Relaxed structures: SrTaNO2

In SrTaNO2, one N atom in 6 was replaced by P or S. All runs used one cell of 30 atoms, in which the atoms and the lattice relaxed.

SrTaNO2 (P4mm), relaxed in r2SCAN:
{"group": "P4mm", "cell": {"a": 3.972, "c": 4.274}, "sites": [["N", "1b", 0.5, 0.5, 0.9376], ["O", "2c", 0, 0.5, 0.4353], ["Sr", "1a", 0, 0, 0.0089], ["Ta", "1b", 0.5, 0.5, 0.5042]]}

SrTaNO2 (P4mm), relaxed in r2SCAN+rVV10:
{"group": "P4mm", "cell": {"a": 3.97, "c": 4.225}, "sites": [["N", "1b", 0.5, 0.5, 0.9419], ["O", "2c", 0, 0.5, 0.4372], ["Sr", "1a", 0, 0, 0.0033], ["Ta", "1b", 0.5, 0.5, 0.5016]]}

SrTaNO2 (P4mm), relaxed in HISS:
{"group": "P4mm", "cell": {"a": 3.959, "c": 4.233}, "sites": [["N", "1b", 0.5, 0.5, 0.0621], ["O", "2c", 0, 0.5, 0.5644], ["Sr", "1a", 0, 0, 0.9913], ["Ta", "1b", 0.5, 0.5, 0.4965]]}

P substituting for N in SrTaNO2 (P4mm), 1 in 6, relaxed in r2SCAN:
30
Lattice="3.9523 -3.9491 -4.5974 -3.9523 3.9491 -4.5974 7.8888 3.9332 0" pbc="T T T"
Sr 0.074 -0.039 -9.118
O 1.98 0.02 -7.41
O 7.875 1.964 -7.407
O 3.949 1.954 -7.229
O 0.009 1.955 -7.021
O 5.902 3.928 -7.006
Ta 5.937 1.932 -6.86
Ta 1.988 1.927 -6.771
Ta -1.976 1.975 -6.711
N 5.861 -1.83 -5.031
N 2.067 1.827 -4.957
N 5.98 1.814 -5.031
N 1.869 6.055 -4.957
P 1.976 -1.975 -4.865
N -1.976 1.975 -4.847
Sr 3.919 3.875 -4.53
Sr 0.017 4.007 -4.53
Sr 7.815 3.972 -4.521
Sr 7.79 -0.077 -4.348
Sr 4.051 0.061 -4.348
O 0.014 1.969 -2.81
O 1.968 3.941 -2.814
O 5.909 3.913 -2.813
Ta -1.976 1.975 -2.568
O 3.94 1.979 -2.632
O 1.987 0.005 -2.409
O 5.921 -0.008 -2.449
O 7.88 1.978 -2.424
Ta 1.952 2.001 -2.262
Ta 5.901 2.006 -2.174

P substituting for N in SrTaNO2 (P4mm), 1 in 6, relaxed in PBEsol:
30
Lattice="3.9553 -3.9507 -4.4938 -3.9553 3.9507 -4.4938 7.8925 3.9326 0" pbc="T T T"
O 1.98 0.024 -7.246
O 7.875 1.971 -7.236
O 3.95 1.956 -7.059
O 0.009 1.95 -6.838
O 5.896 3.926 -6.811
Ta 5.941 1.931 -6.73
Ta 1.988 1.926 -6.635
Ta -1.978 1.975 -6.589
N 5.858 -1.818 -4.881
N 5.989 1.8 -4.881
N 2.073 1.804 -4.803
N 1.864 6.079 -4.803
P 1.978 -1.975 -4.727
N -1.978 1.975 -4.702
Sr -3.877 3.916 -4.47
Sr 3.925 3.866 -4.46
Sr 0.012 4.017 -4.46
Sr 7.814 3.968 -4.47
Sr 7.791 -0.078 -4.278
Sr 4.057 0.06 -4.278
O 1.969 3.942 -2.769
O 5.913 3.908 -2.752
O 0.018 1.961 -2.742
Ta -1.978 1.975 -2.557
O 3.943 1.976 -2.566
O 5.924 -0.009 -2.36
O 1.997 0.006 -2.317
O 7.883 1.982 -2.344
Ta 1.952 2.001 -2.237
Ta 5.904 2.007 -2.141

P substituting for N in SrTaNO2 (P4mm), 1 in 6, relaxed in r2SCAN+rVV10:
30
Lattice="3.957 -3.9527 -4.5152 -3.957 3.9527 -4.5152 7.8971 3.9357 0" pbc="T T T"
O 1.982 0.021 -7.28
O 7.881 1.972 -7.271
O 3.953 1.957 -7.089
O 0.009 1.953 -6.875
O 5.9 3.929 -6.851
Ta 1.99 1.925 -6.66
Ta 5.945 1.932 -6.75
Ta -1.979 1.976 -6.608
N 5.862 -1.825 -4.912
N 5.992 1.808 -4.912
P 1.979 -1.976 -4.758
N 2.07 1.814 -4.84
N 1.87 6.074 -4.84
N -1.979 1.976 -4.736
Sr -3.878 3.916 -4.486
Sr 3.924 3.878 -4.488
Sr 0.016 4.011 -4.488
Sr 7.818 3.972 -4.486
Sr 7.798 -0.079 -4.293
Sr 4.056 0.062 -4.293
O 0.016 1.964 -2.756
O 1.97 3.944 -2.772
O 5.915 3.914 -2.765
O 3.944 1.979 -2.574
Ta -1.979 1.976 -2.549
O 5.927 -0.008 -2.377
O 7.888 1.983 -2.359
O 1.997 0.007 -2.335
Ta 1.952 2.004 -2.234
Ta 5.907 2.011 -2.145

P substituting for N in SrTaNO2 (P4mm), 1 in 6, relaxed in HISS:
30
Lattice="3.9325 -3.9295 -4.5842 -3.9325 3.9295 -4.5842 7.8496 3.9141 0" pbc="T T T"
Sr 0.068 -0.036 -9.074
O 1.969 0.019 -7.39
O 7.839 1.952 -7.39
O 3.929 1.947 -7.211
O 0.008 1.949 -7.009
O 5.877 3.91 -6.999
Ta 5.907 1.925 -6.836
Ta 1.977 1.919 -6.749
Ta -1.966 1.965 -6.685
N 5.834 -1.826 -5.025
N 2.056 1.827 -4.951
N 5.948 1.81 -5.025
N 1.861 6.017 -4.951
P 1.966 -1.965 -4.855
N -1.966 1.965 -4.838
Sr 3.899 3.855 -4.502
Sr 7.781 3.95 -4.49
Sr 0.018 3.989 -4.502
Sr 7.752 -0.074 -4.329
Sr 4.03 0.058 -4.329
O 0.011 1.962 -2.805
O 1.959 3.922 -2.799
O 5.88 3.895 -2.805
Ta -1.966 1.965 -2.557
O 3.92 1.967 -2.627
O 5.891 -0.008 -2.453
O 1.972 0.004 -2.415
O 7.841 1.965 -2.424
Ta 1.942 1.989 -2.252
Ta 5.873 1.995 -2.165

S substituting for N in SrTaNO2 (P4mm), 1 in 6, relaxed in r2SCAN:
30
Lattice="3.9727 -3.9797 -4.4613 -3.9727 3.9797 -4.4613 7.9316 3.9659 0" pbc="T T T"
Sr 0.045 -0.004 -8.895
O 1.981 0.011 -7.13
O 7.93 1.985 -7.119
O 3.971 1.979 -6.986
O -0.008 1.978 -6.846
O 5.946 3.967 -6.784
Ta 5.969 1.956 -6.659
Ta 1.99 1.945 -6.6
Ta -1.986 1.99 -6.587
N 5.896 -1.864 -4.811
N 2.041 1.845 -4.765
N 6.008 1.85 -4.811
N 1.918 6.1 -4.765
S 1.986 -1.99 -4.715
N -1.986 1.99 -4.681
Sr 3.904 3.872 -4.437
Sr 7.887 3.97 -4.434
Sr 0.055 4.074 -4.437
Sr 7.839 -0.079 -4.262
Sr 4.065 0.065 -4.262
Ta -1.986 1.99 -2.707
O 0.002 1.981 -2.658
O 1.979 3.973 -2.682
O 5.95 3.955 -2.669
O 3.961 1.987 -2.525
O 5.952 -0.007 -2.351
O 7.94 1.988 -2.385
O 1.986 -0.001 -2.323
Ta 1.962 2.01 -2.198
Ta 5.941 2.021 -2.139

S substituting for N in SrTaNO2 (P4mm), 1 in 6, relaxed in PBEsol:
30
Lattice="3.9627 -3.968 -4.416 -3.9627 3.968 -4.416 7.9114 3.954 0" pbc="T T T"
O 1.977 0.009 -7.053
O 7.908 1.98 -7.041
O 3.96 1.972 -6.914
O -0.006 1.97 -6.783
O 5.93 3.955 -6.719
Ta 5.954 1.952 -6.604
Ta 1.984 1.942 -6.547
Ta -1.981 1.984 -6.543
S 1.981 -1.984 -4.662
N 5.884 -1.862 -4.735
N 2.034 1.84 -4.694
N 5.99 1.848 -4.735
N 1.915 6.082 -4.694
N -1.981 1.984 -4.635
Sr 3.891 3.859 -4.393
Sr -3.917 3.96 -4.394
Sr 7.866 3.962 -4.394
Sr 0.057 4.063 -4.393
Sr 7.816 -0.082 -4.23
Sr 4.058 0.068 -4.23
Ta -1.981 1.984 -2.677
O 1.974 3.961 -2.654
O 0.003 1.974 -2.625
O 5.935 3.945 -2.637
O 3.951 1.982 -2.498
O 7.917 1.984 -2.367
O 1.981 -0.001 -2.303
O 5.937 -0.007 -2.324
Ta 1.958 2.002 -2.188
Ta 5.928 2.012 -2.131

S substituting for N in SrTaNO2 (P4mm), 1 in 6, relaxed in r2SCAN+rVV10:
30
Lattice="3.9676 -3.9737 -4.4202 -3.9676 3.9737 -4.4202 7.9228 3.9614 0" pbc="T T T"
O 1.979 0.01 -7.059
O 7.921 1.985 -7.045
O 3.967 1.976 -6.915
O -0.007 1.974 -6.779
O 5.938 3.961 -6.715
Ta 5.963 1.954 -6.603
Ta 1.988 1.943 -6.547
Ta -1.984 1.987 -6.539
S 1.984 -1.987 -4.663
N 5.89 -1.863 -4.746
N 2.036 1.844 -4.705
N 6.001 1.851 -4.746
N 1.92 6.091 -4.705
N -1.984 1.987 -4.636
Sr 3.9 3.872 -4.415
Sr -3.918 3.965 -4.417
Sr 7.873 3.97 -4.417
Sr 0.055 4.063 -4.415
Sr 7.83 -0.081 -4.242
Sr 4.06 0.069 -4.242
Ta -1.984 1.987 -2.677
O 1.978 3.968 -2.652
O 0.002 1.977 -2.625
O 5.944 3.951 -2.638
O 3.956 1.986 -2.495
O 7.93 1.987 -2.359
O 1.985 0 -2.295
O 5.945 -0.006 -2.323
Ta 1.96 2.007 -2.182
Ta 5.935 2.018 -2.127
